Relaxed structures: BaSrTi2O6

Biaxial strain was applied to BaSrTi2O6 in the (001) plane. Positive strain is tensile. The atoms and the rest of the lattice relaxed, so that the only stress is the imposed one.

BaSrTi2O6 (Fm-3m), +1.5% biaxial strain in the (001) plane, relaxed in PBE (GPAW):
{"group": "I4/mmm", "cell": {"a": 5.724, "c": 7.898}, "sites": [["Ba", "2a", 0, 0, 0], ["O", "4c", 0, 0.5, 0], ["O", "8f", 0.25, 0.25, 0.25], ["Sr", "2b", 0, 0, 0.5], ["Ti", "4d", 0, 0.5, 0.25]]}

BaSrTi2O6 (Fm-3m), +3% biaxial strain in the (001) plane, relaxed in PBE (GPAW):
{"group": "I4/mmm", "cell": {"a": 5.809, "c": 7.829}, "sites": [["Ba", "2a", 0, 0, 0], ["O", "4c", 0, 0.5, 0], ["O", "8f", 0.25, 0.25, 0.25], ["Sr", "2b", 0, 0, 0.5], ["Ti", "4d", 0, 0.5, 0.25]]}

BaSrTi2O6 (Fm-3m), +4.5% biaxial strain in the (001) plane, relaxed in PBE (GPAW):
{"group": "I4/mmm", "cell": {"a": 5.893, "c": 7.767}, "sites": [["Ba", "2a", 0, 0, 0], ["O", "4c", 0, 0.5, 0], ["O", "8f", 0.25, 0.25, 0.25], ["Sr", "2b", 0, 0, 0.5], ["Ti", "4d", 0, 0.5, 0.25]]}

BaSrTi2O6 (Fm-3m), +4.5% biaxial strain in the (001) plane, other dimensions held, relaxed in PBE (GPAW):
{"group": "I4/mmm", "cell": {"a": 5.893, "c": 7.976}, "sites": [["Ba", "2a", 0, 0, 0], ["O", "4c", 0, 0.5, 0], ["O", "8f", 0.25, 0.25, 0.25], ["Sr", "2b", 0, 0, 0.5], ["Ti", "4d", 0, 0.5, 0.25]]}
